Relaxed structures from a DFT study of Ge on As's site in As2Te3 (C2/m)

They can include metastable forms and reference structures, such as a clean host or a free molecule. Learned potentials proposed many of the starting structures, and made any amorphous part.

A periodic cell (As19GeTe30, charge -1), relaxed in r2SCAN+rVV10 with forces of up to 0.19 eV/Å left:
50
Lattice="-0.8559 0 9.9521 7.3066 -10.0542 0.0239 7.3066 10.0542 0.0239" pbc="T T T"
Te 5.401 -5.977 0.34
Te 5.399 5.979 0.342
Te 5.353 -1.985 0.41
Te 12.771 0.006 0.375
Te 5.352 1.992 0.413
As 10.182 -4.035 1.397
As 10.245 0.001 1.414
As 10.183 4.04 1.401
As 2.808 -1.966 1.487
As 2.807 1.968 1.491
Te 7.429 -8.023 2.739
Te 7.463 -3.964 2.706
Te 7.528 0.002 2.737
Te 7.463 3.97 2.707
Te 7.428 8.027 2.74
Te 3.592 -4.012 3.399
Te 11.013 -2.017 3.393
Te 3.524 0.001 3.435
Te 11.014 2.018 3.392
Te 3.589 4.017 3.4
As 8.388 -6.013 4.186
As 8.533 -2.009 4.218
As 8.532 2.013 4.217
As 8.392 6.017 4.186
Ge 0.973 0 4.386
As 5.321 -5.997 5.776
As 5.264 -1.995 5.751
As 12.703 0.004 5.803
As 5.274 2.003 5.754
As 5.319 6.007 5.777
Te 10.144 -4.029 6.6
Te 2.783 -1.99 6.573
Te 10.185 0.004 6.599
Te 2.792 1.999 6.572
Te 10.149 4.033 6.6
Te 6.321 -3.977 7.244
Te 6.291 0 7.228
Te 6.327 3.986 7.242
Te 6.348 -8.004 7.261
Te 6.347 8.011 7.263
As 3.577 -3.976 8.579
As 10.934 -2.017 8.563
As 3.549 0.006 8.604
As 10.938 2.024 8.565
As 3.578 3.981 8.579
Te 8.361 -6.022 9.613
Te 8.413 -1.997 9.605
Te 1.022 0.003 9.612
Te 8.419 2.001 9.609
Te 8.36 6.026 9.615

A periodic cell (As19GeTe30, charge +1), relaxed in r2SCAN+rVV10:
50
Lattice="-0.8559 0 9.9521 7.3066 -10.0542 0.0239 7.3066 10.0542 0.0239" pbc="T T T"
Te 5.363 -2.004 0.323
Te 5.364 2.007 0.314
Te 5.383 -6.053 0.378
Te 12.712 -0.003 0.385
Te 5.381 6.054 0.371
As 10.114 -4.022 1.407
As 2.854 -2.016 1.43
As 10.18 0 1.422
As 2.853 2.018 1.411
As 10.116 4.021 1.413
Te 7.485 -4.008 2.76
Te 7.54 0 2.783
Te 7.488 4.009 2.766
Te 7.535 -8.142 3.017
Te 7.536 8.144 3.03
Te 3.673 -4.047 3.328
Te 10.994 -2.015 3.348
Te 3.971 0.002 3.273
Te 3.674 4.041 3.323
Te 10.995 2.012 3.352
As 8.508 -6.016 4.27
As 8.532 -2.027 4.256
As 8.533 2.023 4.257
As 8.51 6.014 4.279
Ge 1.65 0.009 4.454
As 5.194 -2.019 5.686
As 5.184 2.015 5.679
As 5.29 -6.05 5.766
As 12.567 0.004 5.804
As 5.283 6.056 5.757
Te 2.682 -2.019 6.536
Te 2.671 2.017 6.534
Te 10.093 -3.999 6.581
Te 10.095 0.004 6.625
Te 10.1 4.001 6.587
Te 6.218 0.003 7.125
Te 6.251 -4.007 7.221
Te 6.247 4.007 7.205
Te 6.267 -8.052 7.287
Te 6.266 8.055 7.281
As 3.515 -0.006 8.538
As 3.6 -4.07 8.61
As 10.854 -2.001 8.598
As 10.857 2.005 8.608
As 3.6 4.071 8.602
Te 8.356 -6.041 9.63
Te 8.317 -1.991 9.611
Te 1.035 -0.008 9.615
Te 8.315 1.993 9.613
Te 8.358 6.037 9.637

A periodic cell (As19GeTe30, net moment 1 μB), relaxed in r2SCAN+rVV10:
50
Lattice="-0.8559 0 9.9521 7.3066 -10.0542 0.0239 7.3066 10.0542 0.0239" pbc="T T T"
Te 5.389 -5.993 0.359
Te 5.368 -1.993 0.362
Te 12.744 0.008 0.387
Te 5.364 2.011 0.36
Te 5.386 6.009 0.357
As 10.136 -4.031 1.393
As 10.223 -0.001 1.445
As 10.143 4.031 1.397
As 2.822 -1.989 1.464
As 2.816 1.988 1.456
Te 7.453 -3.98 2.716
Te 7.523 0.001 2.748
Te 7.457 3.98 2.718
Te 7.475 -8.046 2.795
Te 7.479 8.045 2.8
Te 3.621 0.001 3.34
Te 3.61 -4.026 3.383
Te 11 -2.038 3.379
Te 11.006 2.033 3.38
Te 3.605 4.023 3.378
As 8.408 -6.024 4.208
As 8.521 -2.017 4.217
As 8.525 2.017 4.217
As 8.412 6.024 4.212
Ge 1.162 0.007 4.475
As 5.259 -2.001 5.733
As 5.254 2.007 5.733
As 5.347 -6.016 5.781
As 12.666 0.004 5.819
As 5.347 6.024 5.779
Te 10.158 -4.014 6.576
Te 2.777 -2.007 6.554
Te 10.173 0.008 6.614
Te 2.769 2.023 6.557
Te 10.158 4.03 6.579
Te 6.304 -3.976 7.248
Te 6.256 0.008 7.213
Te 6.301 3.986 7.246
Te 6.33 -8.03 7.291
Te 6.33 8.036 7.292
As 3.584 -4.012 8.587
As 10.916 -2.013 8.582
As 3.524 0.002 8.565
As 10.917 2.026 8.581
As 3.58 4.021 8.583
Te 8.346 -6.021 9.603
Te 8.388 -1.978 9.608
Te 1.014 -0.007 9.609
Te 8.387 1.98 9.614
Te 8.35 6.015 9.607

A periodic cell (As19GeTe30, charge -1), relaxed in r2SCAN+rVV10:
50
Lattice="-0.8559 0 9.9521 7.3066 -10.0542 0.0239 7.3066 10.0542 0.0239" pbc="T T T"
Te 5.379 -6.036 0.365
Te 5.42 -2.015 0.378
Te 12.696 0.001 0.411
Te 5.419 2.011 0.376
Te 5.385 6.039 0.364
As 10.17 -4.053 1.433
As 2.895 -1.979 1.385
As 10.165 0.002 1.419
As 2.891 1.978 1.381
As 10.161 4.047 1.435
Te 7.447 -0.003 2.738
Te 7.485 -8.044 2.754
Te 7.482 -4.052 2.775
Te 7.475 4.054 2.773
Te 7.483 8.043 2.753
Te 3.676 -4.042 3.384
Te 10.944 -2.009 3.393
Te 3.668 0 3.386
Te 10.941 2.009 3.393
Te 3.681 4.04 3.383
As 8.472 -2.011 4.224
As 1.183 -0.002 4.201
As 8.467 2.007 4.221
As 8.522 -6.063 4.252
As 8.517 6.061 4.254
As 5.265 -6.037 5.768
As 5.273 -2.029 5.772
As 12.566 0 5.795
As 5.277 2.032 5.77
As 5.26 6.035 5.766
Te 10.1 -4.02 6.624
Te 2.79 -2.028 6.574
Te 10.081 0.001 6.601
Te 2.797 2.027 6.576
Te 10.103 4.018 6.623
Te 6.28 -8.048 7.243
Te 6.284 -4.039 7.246
Te 6.321 0.001 7.219
Te 6.285 4.037 7.245
Te 6.282 8.045 7.239
Ge 3.638 -0.001 8.507
As 3.595 -4.008 8.58
As 10.871 -2.015 8.601
As 10.868 2.017 8.601
As 3.598 4.003 8.582
Te 8.37 -6.059 9.622
Te 8.347 -2.02 9.63
Te 1.068 -0.001 9.624
Te 8.342 2.015 9.627
Te 8.371 6.056 9.628

A periodic cell (As19GeTe30, atomic moments summing to 0.6 μB), relaxed in r2SCAN+rVV10:
50
Lattice="-0.8559 0 9.9521 7.3066 -10.0542 0.0239 7.3066 10.0542 0.0239" pbc="T T T"
Te 5.384 -6.04 0.366
Te 5.411 -1.998 0.357
Te 12.675 0.002 0.408
Te 5.408 1.994 0.355
Te 5.392 6.042 0.367
As 10.17 -4.033 1.434
As 2.881 -1.992 1.396
As 10.155 0 1.436
As 2.875 1.988 1.39
As 10.16 4.025 1.436
Te 7.486 -8.044 2.743
Te 7.47 -4.046 2.747
Te 7.442 -0.006 2.738
Te 7.463 4.048 2.746
Te 7.486 8.042 2.743
Te 3.67 -4.034 3.377
Te 10.942 -2.025 3.408
Te 3.657 -0.003 3.392
Te 10.933 2.019 3.412
Te 3.674 4.029 3.378
As 8.508 -6.061 4.245
As 8.461 -2.021 4.223
As 1.178 -0.002 4.204
As 8.449 2.014 4.219
As 8.506 6.058 4.249
As 5.274 -2.039 5.748
As 5.28 2.039 5.747
As 5.276 -6.044 5.765
As 12.57 0.001 5.794
As 5.273 6.041 5.764
Te 10.109 -4.032 6.629
Te 2.802 -1.998 6.606
Te 10.098 -0.001 6.617
Te 2.808 1.998 6.608
Te 10.11 4.03 6.628
Te 6.292 -4.036 7.248
Te 6.269 -0.001 7.205
Te 6.295 4.033 7.247
Te 6.274 -8.049 7.26
Te 6.277 8.048 7.251
Ge 3.587 -0.002 8.538
As 3.6 -4.03 8.584
As 10.874 -2.006 8.597
As 10.869 2.006 8.595
As 3.606 4.026 8.585
Te 8.373 -6.041 9.624
Te 8.353 -2.011 9.636
Te 1.042 -0.002 9.628
Te 8.347 2.005 9.634
Te 8.369 6.036 9.629

A periodic cell (As19GeTe30, charge +1), relaxed in r2SCAN+rVV10:
50
Lattice="-0.8559 0 9.9521 7.3066 -10.0542 0.0239 7.3066 10.0542 0.0239" pbc="T T T"
Te 5.387 -6.05 0.362
Te 5.387 6.085 0.364
Te 5.672 -2.222 0.52
Te 12.72 0.022 0.513
Te 5.668 2.244 0.515
As 10.038 -3.858 1.396
As 3.036 -2.073 1.422
As 3.031 2.09 1.414
As 10.044 3.908 1.406
As 10.137 0.026 1.478
Te 7.396 0.02 2.587
Te 7.684 -8.023 2.815
Te 7.503 -4.055 2.766
Te 7.496 4.095 2.768
Te 7.686 8.046 2.817
Te 3.837 0.013 3.35
Te 3.844 -4.043 3.385
Te 10.833 -1.956 3.443
Te 10.838 2.002 3.445
Te 3.85 4.078 3.387
As 8.297 -1.957 4.174
As 8.299 2 4.171
As 1.38 0.014 4.277
As 8.748 -6.241 4.513
As 8.748 6.263 4.512
As 4.882 2.236 5.41
As 4.897 -2.176 5.454
As 5.31 -6.104 5.725
As 5.293 6.14 5.717
As 12.77 0.019 5.852
Te 2.465 -2.089 6.469
Te 2.465 2.108 6.468
Te 10.264 0.017 6.608
Te 10.125 3.951 6.647
Te 10.111 -3.91 6.652
Te 6.193 -3.986 7.022
Te 6.182 4.019 7.003
Te 5.664 0.019 7.103
Te 6.374 -8.029 7.347
Te 6.368 8.058 7.336
As 3.543 -4.253 8.51
As 3.542 4.291 8.512
As 10.967 -1.902 8.664
As 10.966 1.939 8.663
Ge 4.222 0.01 9.247
Te 1.63 0.017 9.402
Te 8.39 -1.936 9.571
Te 8.391 1.982 9.571
Te 8.386 -5.971 9.674
Te 8.388 6.001 9.669

A periodic cell (As39GeTe60, atomic moments summing to 0.6 μB), relaxed in r2SCAN+rVV10:
100
Lattice="-14.6132 0 -0.0479 -6.4507 10.0542 -9.9761 -6.4507 -10.0542 -9.9761" pbc="T T T"
Te -14.806 0.001 -19.646
As -17.341 0.012 -18.572
Te -12.643 -2.001 -17.091
Te -19.95 0.014 -17.112
Te -12.648 2.023 -17.094
Te -23.734 0.001 -16.663
Te -16.425 -2.013 -16.636
Te -16.424 2.01 -16.635
As -11.55 -3.997 -15.573
As -18.863 -1.994 -15.609
As -11.558 0.013 -15.59
As -18.861 2.026 -15.61
As -11.564 4.027 -15.578
As -15.102 -4.038 -14.375
As -22.381 -2.026 -14.404
As -15.083 -0.018 -14.358
As -22.376 1.997 -14.403
As -15.097 4.007 -14.378
Te -17.542 -4.012 -13.356
Te -17.533 0.003 -13.367
Te -17.534 4.014 -13.356
Te -10.221 -6.009 -13.33
Te -10.202 -1.983 -13.34
Te -10.199 1.984 -13.339
Te -10.223 6.008 -13.326
Te -14.015 -6.041 -12.867
Te -21.306 -4.033 -12.898
Te -14.017 -2.033 -12.855
Te -21.325 -0.015 -12.881
Te -14.014 1.997 -12.861
Te -21.303 4.009 -12.893
Te -14.013 6.017 -12.87
As -9.321 -8.049 -11.397
As -16.632 -6.042 -11.421
As -9.301 -4.02 -11.375
As -16.636 -2.018 -11.412
Ge -9.321 -0.007 -11.388
As -16.63 1.999 -11.413
As -9.303 3.996 -11.374
As -16.626 6.017 -11.421
As -9.324 8.018 -11.394
Te -19.163 -6.027 -10.351
Te -11.853 -8.036 -10.324
Te -11.846 -4.008 -10.323
Te -19.168 -2.001 -10.332
Te -11.887 0.002 -10.294
Te -19.164 2.012 -10.336
Te -11.846 4.009 -10.323
Te -19.16 6.025 -10.346
Te -11.856 8.035 -10.323
Te -15.662 -8.039 -9.69
Te -8.347 -6.03 -9.662
Te -15.664 -4.018 -9.682
Te -15.672 -0.001 -9.668
Te -15.657 4.019 -9.684
Te -8.349 6.027 -9.657
Te -15.66 8.044 -9.69
Te -8.341 -2.008 -9.642
Te -8.344 2.004 -9.645
As -18.199 -8.034 -8.618
As -10.885 -6.013 -8.588
As -18.194 -4.009 -8.603
As -10.888 -1.98 -8.596
As -18.194 0.018 -8.602
As -10.89 2.007 -8.594
As -18.19 4.039 -8.604
As -10.888 6.038 -8.581
As -18.195 8.059 -8.615
Te -13.494 -6.016 -7.137
Te -6.193 -4.007 -7.102
Te -13.493 -1.998 -7.137
Te -6.194 0.015 -7.077
Te -13.491 2.026 -7.136
Te -6.183 4.038 -7.096
Te -13.492 6.042 -7.135
Te -17.289 -6.037 -6.675
Te -17.282 -2.019 -6.66
Te -17.275 2.014 -6.661
Te -9.968 4.016 -6.651
Te -17.28 6.035 -6.672
Te -9.969 -4.019 -6.643
Te -9.975 -0.004 -6.638
As -12.411 -4.003 -5.632
As -5.107 -1.999 -5.59
As -12.417 0.015 -5.63
As -5.097 2.032 -5.586
As -12.405 4.035 -5.63
As -15.948 -4.041 -4.421
As -8.648 -2.024 -4.395
As -15.957 -0.018 -4.421
As -8.646 1.999 -4.396
As -15.946 4.009 -4.423
Te -11.088 -2.013 -3.377
Te -3.785 0 -3.353
Te -11.086 2.013 -3.381
Te -14.872 -2.026 -2.917
Te -7.566 -0.011 -2.886
Te -14.872 1.996 -2.917
As -10.176 -0.013 -1.445
Te -12.711 -0.002 -0.375

A periodic cell (As39GeTe60, charge -1), relaxed in r2SCAN+rVV10:
100
Lattice="-14.6132 0 -0.0479 -6.4507 10.0542 -9.9761 -6.4507 -10.0542 -9.9761" pbc="T T T"
Te -14.789 0.003 -19.643
As -17.331 0.003 -18.56
Te -19.93 0.003 -17.113
Te -12.62 -2.011 -17.046
Te -12.619 2.015 -17.048
Te -16.408 -2.006 -16.615
Te -23.704 0 -16.631
Te -16.41 2.011 -16.615
As -18.851 -2.004 -15.589
As -18.855 2.013 -15.591
As -11.518 -4.009 -15.519
As -11.524 0.002 -15.53
As -11.519 4.016 -15.526
As -15.11 -4.033 -14.404
As -22.393 -2.016 -14.416
As -15.075 -0.002 -14.382
As -22.395 2.012 -14.417
As -15.106 4.028 -14.399
Te -10.236 -6.046 -13.353
Te -17.546 -4.02 -13.361
Te -10.236 -2.026 -13.371
Te -17.529 0.001 -13.374
Te -10.235 2.026 -13.367
Te -17.544 4.02 -13.358
Te -10.236 6.044 -13.35
Te -14.014 -6.032 -12.88
Te -21.318 -4.032 -12.9
Te -14.005 -2.021 -12.877
Te -21.284 -0.004 -12.933
Te -14.005 2.018 -12.876
Te -21.317 4.027 -12.9
Te -14.012 6.027 -12.875
As -9.321 -8.047 -11.396
As -16.628 -6.032 -11.416
As -9.301 -4.004 -11.388
As -16.629 -2.016 -11.42
Ge -9.265 0 -11.434
As -16.631 2.011 -11.418
As -9.301 4.005 -11.387
As -16.628 6.029 -11.414
As -9.32 8.044 -11.395
Te -19.165 -2.018 -10.36
Te -19.168 2.014 -10.361
Te -11.852 -8.041 -10.313
Te -19.163 -6.046 -10.341
Te -11.845 -4.015 -10.323
Te -11.877 -0.001 -10.301
Te -11.844 4.016 -10.322
Te -19.163 6.043 -10.34
Te -11.853 8.039 -10.312
Te -15.653 -8.039 -9.684
Te -8.344 -6.034 -9.671
Te -15.663 -4.02 -9.679
Te -15.673 0.001 -9.671
Te -15.665 4.025 -9.676
Te -8.346 6.041 -9.666
Te -15.654 8.047 -9.681
Te -8.326 -2.044 -9.648
Te -8.327 2.043 -9.65
As -18.192 -8.039 -8.593
As -10.874 -6.012 -8.577
As -18.206 -4.021 -8.599
As -10.869 -1.974 -8.623
As -18.209 0.005 -8.62
As -10.872 1.979 -8.624
As -18.208 4.028 -8.595
As -10.876 6.02 -8.575
As -18.193 8.045 -8.592
Te -13.485 -6.026 -7.126
Te -6.19 -4.038 -7.095
Te -13.497 -2.012 -7.125
Te -6.218 -0.001 -7.119
Te -13.496 2.019 -7.124
Te -6.193 4.042 -7.091
Te -13.484 6.034 -7.124
Te -17.258 -6.021 -6.67
Te -17.295 -2.004 -6.672
Te -9.959 0 -6.651
Te -17.295 2.004 -6.673
Te -17.261 6.023 -6.671
Te -9.966 -4.02 -6.621
Te -9.963 4.023 -6.62
As -12.41 -4.011 -5.609
As -5.13 -2.011 -5.603
As -12.411 0.003 -5.633
As -5.131 2.016 -5.603
As -12.408 4.019 -5.607
As -15.955 -4.019 -4.438
As -8.644 -2.016 -4.41
As -15.958 -0.004 -4.433
As -8.645 2.008 -4.411
As -15.953 4.013 -4.436
Te -11.088 -2.009 -3.388
Te -3.789 -0.001 -3.366
Te -11.089 2.009 -3.387
Te -14.87 -2.009 -2.923
Te -7.561 -0.004 -2.893
Te -14.869 2.004 -2.922
As -10.172 -0.002 -1.437
Te -12.707 -0.001 -0.353

A periodic cell (As19GeTe30, charge +1), relaxed in r2SCAN+rVV10:
50
Lattice="-0.8559 0 9.9521 7.3066 -10.0542 0.0239 7.3066 10.0542 0.0239" pbc="T T T"
Te 5.366 -6.072 0.342
Te 5.362 6.077 0.354
Te 5.637 -2.227 0.484
Te 12.695 -0.002 0.498
Te 5.636 2.234 0.491
As 10.004 -3.878 1.39
As 2.999 -2.095 1.399
As 2.999 2.091 1.4
As 10.017 3.878 1.38
As 10.107 0 1.455
Te 7.352 0.005 2.545
Te 7.452 -4.074 2.726
Te 7.461 4.081 2.726
Te 7.656 -8.047 2.79
Te 7.658 8.031 2.789
Te 3.802 0 3.329
Te 3.821 -4.066 3.359
Te 10.775 -1.977 3.438
Te 10.785 1.979 3.429
Te 3.81 4.067 3.355
As 8.233 -1.975 4.142
As 8.244 1.983 4.139
As 1.35 -0.01 4.255
As 8.718 -6.264 4.49
As 8.723 6.249 4.487
As 4.861 -2.198 5.402
As 4.865 2.203 5.404
As 5.316 -6.13 5.713
As 5.315 6.129 5.721
As 12.791 -0.005 5.849
Te 2.438 -2.102 6.45
Te 2.436 2.093 6.45
Te 10.121 -3.925 6.622
Te 10.275 -0.003 6.579
Te 10.125 3.919 6.618
Te 6.175 -3.99 6.986
Te 6.171 3.989 6.995
Te 5.612 0.009 7.069
Te 6.371 -8.042 7.349
Te 6.372 8.037 7.355
As 3.53 -4.28 8.488
As 3.525 4.283 8.506
As 10.941 -1.927 8.644
As 10.946 1.915 8.642
Ge 4.164 0.009 9.214
Te 1.572 0.004 9.393
Te 8.368 -1.955 9.537
Te 8.372 1.954 9.54
Te 8.37 5.976 9.644
Te 8.361 -5.974 9.651

A periodic cell (As39GeTe60, charge +1), relaxed in r2SCAN+rVV10:
100
Lattice="-14.6132 0 -0.0479 -6.4507 10.0542 -9.9761 -6.4507 -10.0542 -9.9761" pbc="T T T"
Te -14.811 0.006 -19.583
As -17.353 0.014 -18.521
Te -19.964 0.012 -17.074
Te -12.628 -2.028 -17.034
Te -12.628 2.051 -17.029
Te -23.748 0.002 -16.671
Te -16.431 -2.008 -16.619
Te -16.44 2.01 -16.622
As -18.869 -2.01 -15.594
As -11.561 0.009 -15.561
As -18.882 2.041 -15.601
As -11.469 -3.902 -15.422
As -11.468 3.932 -15.426
As -22.569 -2.159 -14.602
As -22.594 2.161 -14.615
As -15.069 -4.038 -14.358
As -15.125 -0.006 -14.393
As -15.073 4.018 -14.351
Te -10.35 -2.071 -13.488
Te -10.357 2.066 -13.468
Te -17.519 -4.026 -13.375
Te -17.521 4.028 -13.372
Te -10.235 -6.075 -13.319
Te -17.555 0.001 -13.349
Te -10.222 6.084 -13.322
Te -21.367 -4.056 -13.011
Te -21.366 4.036 -13.007
Te -14.023 -6.051 -12.865
Te -14.028 -2.001 -12.869
Te -14.021 1.984 -12.867
Te -14.027 6.037 -12.862
Te -21.767 -0.016 -12.84
As -9.363 -4.146 -11.463
As -9.368 4.13 -11.47
As -9.32 -8.103 -11.39
As -16.623 -6.025 -11.399
As -16.614 -2.029 -11.435
As -16.607 2.011 -11.422
As -16.626 6.002 -11.397
As -9.317 8.087 -11.383
Ge -8.909 0.002 -10.812
Te -11.554 -0.003 -10.494
Te -19.184 -6.029 -10.358
Te -19.164 -2.003 -10.392
Te -19.162 2.005 -10.388
Te -19.19 6.029 -10.358
Te -11.861 -8.071 -10.322
Te -11.87 -4.042 -10.323
Te -11.871 4.05 -10.328
Te -11.859 8.07 -10.325
Te -15.677 -8.052 -9.704
Te -8.37 -6.036 -9.691
Te -15.672 -4.017 -9.703
Te -15.631 -0.001 -9.707
Te -15.675 4.017 -9.694
Te -8.368 6.038 -9.694
Te -15.678 8.05 -9.7
Te -8.235 -2.174 -9.519
Te -8.241 2.179 -9.524
As -18.29 -3.948 -8.653
As -18.228 -8.037 -8.62
As -10.916 -6.064 -8.614
As -10.858 -2.075 -8.559
As -18.178 0.014 -8.616
As -10.873 2.092 -8.572
As -18.305 3.97 -8.647
As -10.912 6.086 -8.608
As -18.229 8.05 -8.62
Te -13.51 -6.033 -7.17
Te -13.452 -1.986 -7.169
Te -6.224 0.002 -7.208
Te -13.456 2.002 -7.161
Te -13.501 6.059 -7.158
Te -6.185 -4.022 -7.122
Te -6.197 4.035 -7.127
Te -9.986 -4.032 -6.671
Te -17.334 -1.998 -6.7
Te -17.34 1.999 -6.707
Te -9.981 4.03 -6.673
Te -17.235 -6.014 -6.624
Te -9.958 0.004 -6.633
Te -17.248 6.018 -6.629
As -12.437 -4.004 -5.653
As -5.197 -1.992 -5.691
As -5.202 2.014 -5.697
As -12.428 4.027 -5.651
As -12.372 0.01 -5.584
As -15.932 -3.964 -4.431
As -8.684 -2.02 -4.421
As -15.926 -0.009 -4.398
As -8.681 2 -4.421
As -15.95 3.949 -4.433
Te -11.123 -2.012 -3.402
Te -3.758 0.004 -3.354
Te -11.118 2.011 -3.401
Te -14.856 -1.986 -2.885
Te -7.615 -0.009 -2.911
Te -14.862 1.978 -2.886
As -10.189 -0.012 -1.455
Te -12.732 0.004 -0.337

A periodic cell (As19GeTe30, charge +1), relaxed in r2SCAN+rVV10:
50
Lattice="-0.8559 0 9.9521 7.3066 -10.0542 0.0239 7.3066 10.0542 0.0239" pbc="T T T"
Te 5.405 -1.972 0.342
Te 5.4 1.971 0.339
Te 5.4 -6.041 0.365
Te 12.665 0.006 0.407
Te 5.408 6.045 0.363
As 10.181 -4.014 1.429
As 2.869 -2.006 1.401
As 2.863 2.002 1.391
As 10.172 4.005 1.431
As 10.152 0.002 1.455
Te 7.486 -8.04 2.719
Te 7.464 -4.036 2.726
Te 7.439 -0.004 2.747
Te 7.46 4.038 2.726
Te 7.488 8.035 2.721
Te 3.664 -4.018 3.373
Te 10.943 -2.038 3.43
Te 3.641 -0.001 3.392
Te 10.939 2.033 3.435
Te 3.665 4.014 3.373
As 8.487 -6.059 4.233
As 8.448 -2.028 4.225
As 1.16 -0.002 4.185
As 8.439 2.023 4.222
As 8.486 6.056 4.238
As 5.29 -2.049 5.724
As 5.293 2.051 5.724
As 5.306 -6.053 5.77
As 12.6 0.003 5.806
As 5.304 6.053 5.77
Te 10.129 -4.048 6.632
Te 2.813 -1.973 6.624
Te 10.13 -0.001 6.631
Te 2.819 1.972 6.623
Te 10.131 4.049 6.633
Te 6.316 -4.031 7.247
Te 6.208 0.004 7.197
Te 6.318 4.028 7.247
Te 6.299 -8.046 7.276
Te 6.302 8.049 7.267
As 3.618 -4.037 8.585
As 10.895 -1.992 8.592
Ge 3.541 -0.001 8.556
As 10.89 1.995 8.589
As 3.62 4.039 8.584
Te 8.377 -6.024 9.621
Te 8.372 -2.003 9.641
Te 1.016 -0.005 9.621
Te 8.367 1.997 9.636
Te 8.38 6.015 9.627

A periodic cell (As19GeTe30, charge +1), relaxed in r2SCAN+rVV10:
50
Lattice="-0.8559 0 9.9521 7.3066 -10.0542 0.0239 7.3066 10.0542 0.0239" pbc="T T T"
Te 5.326 -6.04 0.331
Te 5.325 -1.988 0.29
Te 5.355 1.995 0.334
Te 12.614 0.002 0.405
Te 5.364 6.04 0.382
As 10.118 -3.983 1.417
As 2.797 -2.001 1.393
As 10.078 -0.006 1.423
As 2.812 2.056 1.396
As 10.101 3.992 1.414
Te 7.441 -8.027 2.718
Te 7.392 -4.029 2.656
Te 7.354 -0.007 2.664
Te 7.412 4.032 2.736
Te 7.458 8.024 2.763
Te 3.654 -4.031 3.331
Te 10.832 -2.04 3.416
Te 3.599 0.003 3.364
Te 10.852 2.004 3.404
Te 3.596 4.036 3.367
As 8.419 -6.029 4.208
As 8.332 -2.015 4.162
As 1.127 0.007 4.202
As 8.36 1.994 4.18
As 8.505 6.04 4.267
As 5.123 -2.029 5.641
As 5.255 -6.049 5.744
As 5.202 2.034 5.697
As 12.633 -0.006 5.841
As 5.353 6.034 5.806
Te 10.162 -4.045 6.595
Te 2.684 -1.972 6.595
Te 10.152 -0.034 6.603
Te 2.743 2.004 6.602
Te 10.07 4.007 6.586
Te 6.203 -3.995 7.176
Te 6.107 -0.018 7.161
Te 6.263 -8.016 7.294
Te 6.29 3.974 7.255
Te 6.305 8.039 7.335
As 3.498 -4.066 8.52
As 10.877 -2 8.591
Ge 3.445 0.021 8.559
As 10.845 1.98 8.59
As 3.575 4.077 8.58
Te 8.328 -5.998 9.592
Te 8.328 -2.014 9.594
Te 0.944 0.018 9.648
Te 8.308 1.972 9.607
Te 8.274 5.995 9.623

A periodic cell (As19GeTe30, charge +1), relaxed in HSE06:
50
Lattice="-0.8559 0 9.9521 7.3066 -10.0542 0.0239 7.3066 10.0542 0.0239" pbc="T T T"
Te 5.367 -6.054 0.357
Te 5.369 6.09 0.355
Te 5.669 -2.217 0.528
Te 12.697 0.019 0.492
Te 5.667 2.243 0.517
As 10.038 -3.86 1.403
As 3.065 -2.084 1.43
As 3.061 2.099 1.419
As 10.041 3.908 1.411
As 10.156 0.024 1.488
Te 7.427 0.019 2.573
Te 7.534 -4.045 2.733
Te 7.524 4.082 2.737
Te 7.713 -8.029 2.812
Te 7.715 8.055 2.814
Te 3.832 0.013 3.348
Te 3.838 -4.029 3.396
Te 10.822 -1.963 3.441
Te 10.822 2 3.442
Te 3.844 4.063 3.406
As 8.312 -1.962 4.139
As 8.31 2.002 4.138
As 1.388 0.015 4.26
As 8.758 -6.243 4.498
As 8.759 6.266 4.496
As 4.874 2.24 5.433
As 4.888 -2.175 5.48
As 5.291 -6.106 5.731
As 5.275 6.148 5.722
As 12.758 0.019 5.854
Te 2.472 2.128 6.442
Te 2.47 -2.099 6.45
Te 10.278 0.018 6.608
Te 10.122 -3.912 6.66
Te 10.136 3.949 6.656
Te 6.172 -3.995 7.015
Te 6.164 4.033 6.991
Te 5.596 0.015 7.112
Te 6.351 -8.017 7.321
Te 6.346 8.05 7.315
As 3.534 -4.274 8.527
As 3.532 4.311 8.526
As 10.947 -1.904 8.658
As 10.948 1.94 8.66
Ge 4.213 0.009 9.271
Te 1.635 0.019 9.419
Te 8.4 -1.944 9.603
Te 8.402 1.982 9.605
Te 8.408 -5.969 9.702
Te 8.407 6.001 9.695

A periodic cell (As19GeTe30, net moment 1 μB), relaxed in HSE06:
50
Lattice="-0.8559 0 9.9521 7.3066 -10.0542 0.0239 7.3066 10.0542 0.0239" pbc="T T T"
Te 5.377 6.037 0.35
Te 5.373 -6.041 0.355
Te 5.405 -2.013 0.351
Te 12.658 0.003 0.372
Te 5.408 2.012 0.354
As 10.186 -4.031 1.438
As 2.896 -1.995 1.39
As 10.171 -0.005 1.423
As 2.894 1.987 1.381
As 10.18 4.034 1.436
Te 7.516 -8.037 2.737
Te 7.481 -4.041 2.739
Te 7.47 -0.003 2.738
Te 7.479 4.034 2.739
Te 7.514 8.037 2.738
Te 3.674 -4.025 3.37
Te 10.936 -2.018 3.403
Te 3.65 0 3.38
Te 10.926 2.016 3.403
Te 3.677 4.018 3.366
As 8.524 -6.045 4.215
As 8.471 -2.022 4.193
As 1.184 -0.001 4.184
As 8.461 2.014 4.194
As 8.521 6.042 4.213
As 5.265 -6.037 5.804
As 5.261 -2.038 5.758
As 12.563 0 5.817
As 5.264 2.036 5.764
As 5.264 6.037 5.798
Te 10.109 -4.028 6.636
Te 2.808 -2.007 6.604
Te 10.102 -0.002 6.623
Te 2.809 2.005 6.601
Te 10.107 4.028 6.633
Te 6.226 -0.005 7.215
Te 6.259 -8.052 7.262
Te 6.275 -4.019 7.255
Te 6.278 4.022 7.254
Te 6.26 8.049 7.259
As 3.582 -4.038 8.593
As 10.859 -2.01 8.597
Ge 3.556 0.001 8.554
As 10.857 2.012 8.594
As 3.588 4.027 8.589
Te 8.368 -2.016 9.648
Te 8.38 6.036 9.646
Te 8.39 -6.038 9.652
Te 1.034 -0.007 9.662
Te 8.367 2.009 9.656
